Computed properties of Ag8Sb (I4/mmm)

The starting structure is a calculated one from the Alexandria database (agm003268299).

The geometry is from r2SCAN (our DFT code, 500 eV cutoff) under symmetry constraints. Values from PBEsol (our DFT code) and the machine-learned potential MACE-MPA-0 follow a separate relaxation.

Computing times, on virtual CPUs of a shared AMD EPYC server
Method | k-points | One run
r2SCAN (our DFT code) | 9×9×9 | 90 s on 1 CPU
r2SCAN (VASP) | 9×9×9 | not given
PBEsol (our DFT code) | 9×9×9 | 55 s on 1 CPU
r2SCAN+SOC (our DFT code) | 9×9×9 | 94 s on 4 CPUs
HSE06 (our DFT code) | 9×9×9 | 59 s on 16 CPUs
HSEsol (our DFT code) | 9×9×9 | 61 s on 16 CPUs
MACE-MPA-0 | n/a | under 1 s on 1 CPU
One run is the wall time to compute the 9-atom cell from scratch, at fixed geometry with those k-points, plus any analysis of its bands, orbitals and charges, which differs between methods.

The density of states is a broadened average over interpolated bands, and can be 20% or more from the value at the Fermi level itself.

Property | r2SCAN | PBEsol | MACE-MPA-0
Formation energy (eV/atom) | 0.030 | 0.013 | 0.007
Volume per atom (Å³) | 18.18 | 17.48 | 18.82
Bulk modulus (GPa) | n/a | 110 | 74
Density of states at E_F (states/eV per atom) | 0.26 | 0.28 | n/a
Shear modulus (GPa) | n/a | 26 | 20
Debye temperature from elasticity (K) | n/a | 207 | 182
Highest phonon at Γ (cm⁻¹) | n/a | 151 | 126

It has no band gap in r2SCAN. It has none in HSE06 or HSEsol either.

At 0 K, PBEsol finds no imaginary vibration at the zone centre. In r2SCAN it is unstable against its elements.

data_Ag8Sb
_symmetry_space_group_name_H-M 'I4/mmm'
_symmetry_Int_Tables_number 139
_cell_length_a 8.784
_cell_length_b 8.784
_cell_length_c 4.242
_cell_angle_alpha 90
_cell_angle_beta 90
_cell_angle_gamma 90
loop_
_atom_site_label
_atom_site_fract_x
_atom_site_fract_y
_atom_site_fract_z
Ag1 0.3294 0.3294 0
Ag2 0 0.3379 0
Sb1 0 0 0